Relaxed structures: CaPS3

In CaPS3, one S atom in 24 (site 2 of 3) was replaced by Se or Sb. All runs used one cell of 40 atoms, in which the atoms and the lattice relaxed.

CaPS3 (P21/c), relaxed in HSE06:
{"group": "P2_1/c", "cell": {"a": 6.599, "b": 7.328, "c": 11.159, "beta": 124.06}, "sites": [["Ca", "4e", 0.214, 0.119, 0.2525], ["P", "4e", 0.1341, 0.6079, 0.0655], ["S", "4e", 0.0786, 0.195, 0.932], ["S", "4e", 0.2724, 0.6925, 0.953], ["S", "4e", 0.3818, 0.0067, 0.7579]]}

CaPS3 (P21/c), relaxed in PBEsol:
{"group": "P2_1/c", "cell": {"a": 6.49, "b": 7.22, "c": 10.939, "beta": 124.2}, "sites": [["Ca", "4e", 0.2134, 0.1185, 0.2524], ["P", "4e", 0.1364, 0.6099, 0.0671], ["S", "4e", 0.0866, 0.1904, 0.935], ["S", "4e", 0.279, 0.6966, 0.9524], ["S", "4e", 0.3871, 0.0072, 0.7653]]}

CaPS3 (P21/c), relaxed in r2SCAN:
{"group": "P2_1/c", "cell": {"a": 6.572, "b": 7.318, "c": 11.135, "beta": 124.06}, "sites": [["Ca", "4e", 0.2131, 0.1193, 0.2524], ["P", "4e", 0.1353, 0.6086, 0.0659], ["S", "4e", 0.0796, 0.1937, 0.9325], ["S", "4e", 0.2751, 0.6931, 0.9531], ["S", "4e", 0.3834, 0.0069, 0.7591]]}

Se substituting for S (site 2 of 3) in CaPS3 (P21/c), 1 in 24, relaxed in HSE06:
40
Lattice="6.6055 7.3197 0.0069 -6.6158 7.329 -0.0076 -6.2712 0.004 9.2799" pbc="T T T"
S -2.083 5.085 0.431
S -2.104 12.394 0.44
S -0.943 1.432 0.603
P 0.481 2.872 0.592
S -0.954 8.741 0.636
P 0.458 10.191 0.613
Ca -2.995 2.811 2.234
Ca -6.781 6.442 2.301
S -4.051 7.378 2.258
S 2.554 7.374 2.268
Ca -2.962 10.115 2.303
S 0.922 3.711 2.372
Ca -0.177 6.447 2.363
S 0.884 11.027 2.396
S -2.209 5.079 4
P -3.62 6.532 4.036
P 2.993 6.533 4.045
S -2.195 12.428 4.009
S -1.048 8.728 4.21
Se -7.568 8.836 4.161
S -5.231 5.909 5.081
S 1.377 5.9 5.082
S -4.116 2.231 5.291
P -9.304 8.125 5.263
P -2.664 8.11 5.25
S -4.078 9.559 5.285
S -7.183 3.626 6.89
S -7.189 10.935 6.9
Ca -3.314 4.528 6.973
S -8.857 7.277 7.036
S -2.234 7.267 7.029
Ca -6.102 8.191 6.95
Ca 0.495 8.192 6.956
Ca -3.314 11.861 6.985
S -5.317 5.901 8.645
P -6.741 4.462 8.667
P -6.761 11.776 8.678
S -5.336 13.217 8.654
S -4.174 2.251 8.838
S -4.188 9.582 8.858

Se substituting for S (site 2 of 3) in CaPS3 (P21/c), 1 in 24, relaxed in PBEsol:
40
Lattice="6.4961 7.2115 0.0088 -6.5073 7.2216 -0.0074 -6.1665 0.0057 9.0776" pbc="T T T"
S -2.098 5.039 0.428
S -2.121 12.24 0.435
S -0.967 1.379 0.568
P 0.476 2.811 0.594
S -0.972 8.577 0.595
P 0.452 10.028 0.614
S -3.969 7.272 2.142
Ca -2.955 2.772 2.198
Ca -6.67 6.353 2.25
S 2.524 7.265 2.152
Ca -0.176 6.353 2.309
Ca -2.906 9.969 2.256
S 0.903 3.658 2.386
S 0.851 10.867 2.413
S -2.141 4.969 3.943
P -3.565 6.422 3.936
P 2.941 6.423 3.945
S -2.123 12.213 3.95
S -0.981 8.626 4.116
Se -7.392 8.749 4.059
S -5.194 5.797 4.975
S 1.31 5.784 4.979
S -4.079 2.233 5.14
S -4.041 9.454 5.144
P -9.141 8.024 5.159
P -2.615 8.005 5.153
S -7.053 3.57 6.673
S -7.056 10.773 6.682
Ca -3.26 4.457 6.822
Ca -5.995 8.07 6.807
Ca 0.488 8.068 6.801
Ca -3.261 11.687 6.837
S -8.719 7.172 6.949
S -2.211 7.158 6.947
P -6.635 4.411 8.466
S -5.195 5.846 8.488
P -6.656 11.622 8.475
S -5.216 13.06 8.495
S -4.061 2.183 8.639
S -4.073 9.417 8.659

Se substituting for S (site 2 of 3) in CaPS3 (P21/c), 1 in 24, relaxed in r2SCAN:
40
Lattice="6.5803 7.3083 0.0012 -6.5896 7.3167 -0.0021 -6.2547 0.0034 9.2655" pbc="T T T"
S -2.093 5.08 0.43
S -2.113 12.38 0.439
S -0.944 1.421 0.599
P 0.485 2.862 0.593
S -0.955 8.718 0.631
P 0.461 10.169 0.615
Ca -2.981 2.802 2.235
S -4.037 7.366 2.245
Ca -6.76 6.43 2.303
S 2.538 7.362 2.25
Ca -2.945 10.096 2.301
S 0.925 3.71 2.374
Ca -0.184 6.434 2.356
S 0.882 11.01 2.401
S -2.199 5.06 3.998
P -3.613 6.515 4.027
P 2.972 6.515 4.03
S -2.184 12.397 4.005
S -1.029 8.717 4.204
Se -7.526 8.823 4.159
S -5.231 5.894 5.072
S 1.351 5.884 5.07
P -2.652 8.101 5.246
S -4.108 2.238 5.277
P -9.269 8.116 5.264
S -4.068 9.554 5.272
S -7.164 3.618 6.869
Ca -6.078 8.181 6.94
Ca 0.492 8.18 6.939
S -7.168 10.918 6.881
Ca -3.311 4.523 6.964
S -8.825 7.264 7.041
S -2.229 7.254 7.028
Ca -3.312 11.843 6.976
P -6.728 4.46 8.65
S -5.301 5.901 8.634
S -5.318 13.206 8.645
P -6.747 11.764 8.662
S -4.149 2.24 8.823
S -4.164 9.561 8.842

Sb substituting for S (site 2 of 3) in CaPS3 (P21/c), 1 in 24, spin-polarized, relaxed in HSE06:
40
Lattice="6.6124 7.2957 0.0074 -6.6446 7.324 0.0081 -6.2988 0.0232 9.4265" pbc="T T T"
S -2.064 5.083 0.45
S -2.14 12.359 0.474
S -0.927 1.423 0.58
P 0.505 2.861 0.572
P 0.408 10.14 0.627
S -0.995 8.69 0.678
Ca -3.063 2.807 2.125
Ca -6.767 6.377 2.189
S 0.982 3.723 2.345
S -4.079 7.412 2.344
S 2.502 7.376 2.364
Ca -2.919 10.124 2.42
S 0.837 10.975 2.414
Ca -0.205 6.422 2.458
S -2.288 5.045 4.033
P -3.664 6.539 4.118
P 2.993 6.56 4.145
S -2.17 12.498 4.065
Sb -7.421 9.088 4.21
S -1.045 8.682 4.296
S 1.391 5.845 5.162
S -5.288 5.935 5.15
P -2.665 8.087 5.348
S -4.222 2.237 5.44
P -9.378 8.171 5.419
S -4.042 9.563 5.418
S -7.225 3.639 7.041
Ca -3.394 4.506 7.05
S -2.241 7.217 7.116
Ca -6.165 8.173 7.108
Ca 0.486 8.164 7.098
S -7.268 10.902 7.062
Ca -3.345 11.857 7.122
S -8.969 7.256 7.191
P -6.761 4.478 8.811
S -5.33 5.906 8.768
P -6.84 11.75 8.842
S -5.394 13.175 8.806
S -4.188 2.248 8.972
S -4.26 9.567 9.009

Sb substituting for S (site 2 of 3) in CaPS3 (P21/c), 1 in 24, spin-polarized, relaxed in PBEsol:
40
Lattice="6.4956 7.1805 -0.0109 -6.6245 7.2962 -0.0101 -6.2337 0.0413 9.0827" pbc="T T T"
S -2.115 5.063 0.441
S -2.246 12.232 0.407
P 0.493 2.822 0.59
S -1.074 8.547 0.576
P 0.322 10.016 0.576
S -0.979 1.406 0.713
S -4.048 7.348 2.146
S 2.484 7.272 2.134
Ca -3.153 2.86 2.15
Ca -6.705 6.34 2.189
S 1.047 3.747 2.322
Ca -0.218 6.361 2.346
Ca -2.918 10.016 2.298
S 0.671 10.846 2.396
S -2.274 4.977 3.924
P -3.665 6.477 3.939
P 2.94 6.474 3.942
Sb -7.357 9.163 3.906
S -2.224 12.343 3.935
S -1.057 8.619 4.14
S 1.308 5.773 4.955
S -5.31 5.851 4.953
S -4.221 2.245 5.165
P -2.705 8.034 5.182
P -9.286 8.202 5.182
S -4.104 9.507 5.175
S -7.265 10.783 6.631
S -7.186 3.575 6.707
Ca -3.367 4.455 6.775
Ca 0.415 8.031 6.766
Ca -6.153 8.066 6.807
Ca -3.366 11.774 6.824
S -2.306 7.165 6.968
S -8.93 7.274 6.978
P -6.855 11.647 8.441
P -6.735 4.443 8.476
S -5.287 5.868 8.466
S -5.411 13.087 8.458
S -4.167 2.167 8.614
S -4.248 9.48 8.642

Sb substituting for S (site 2 of 3) in CaPS3 (P21/c), 1 in 24, spin-polarized, relaxed in r2SCAN:
40
Lattice="6.5898 7.2964 0.0084 -6.5945 7.3 -0.0004 -6.2574 0.0067 9.406" pbc="T T T"
S -2.073 5.077 0.442
S -2.138 12.345 0.458
S -0.94 1.417 0.551
P 0.501 2.848 0.562
P 0.433 10.133 0.63
S -0.973 8.677 0.666
Ca -3.038 2.784 2.14
Ca -6.757 6.373 2.175
S 0.966 3.711 2.348
S -4.048 7.386 2.324
Ca -0.197 6.409 2.433
S 2.503 7.361 2.35
Ca -2.889 10.096 2.404
S 0.852 10.971 2.421
S -2.246 5.019 4.026
P -3.632 6.512 4.103
P 2.98 6.536 4.137
S -2.137 12.439 4.054
Sb -7.298 8.991 4.205
S -1 8.667 4.278
S -5.258 5.912 5.144
S 1.369 5.831 5.156
P -2.622 8.071 5.334
S -4.168 2.243 5.397
P -9.29 8.13 5.393
S -4.002 9.548 5.404
S -7.17 3.628 7.002
Ca -3.351 4.494 7.044
S -7.189 10.874 7.03
S -2.202 7.198 7.106
Ca -6.099 8.162 7.125
Ca 0.514 8.156 7.063
Ca -3.31 11.83 7.107
S -8.895 7.22 7.176
P -6.721 4.463 8.782
S -5.282 5.89 8.762
P -6.779 11.732 8.814
S -5.332 13.162 8.789
S -4.138 2.224 8.949
S -4.186 9.541 8.995
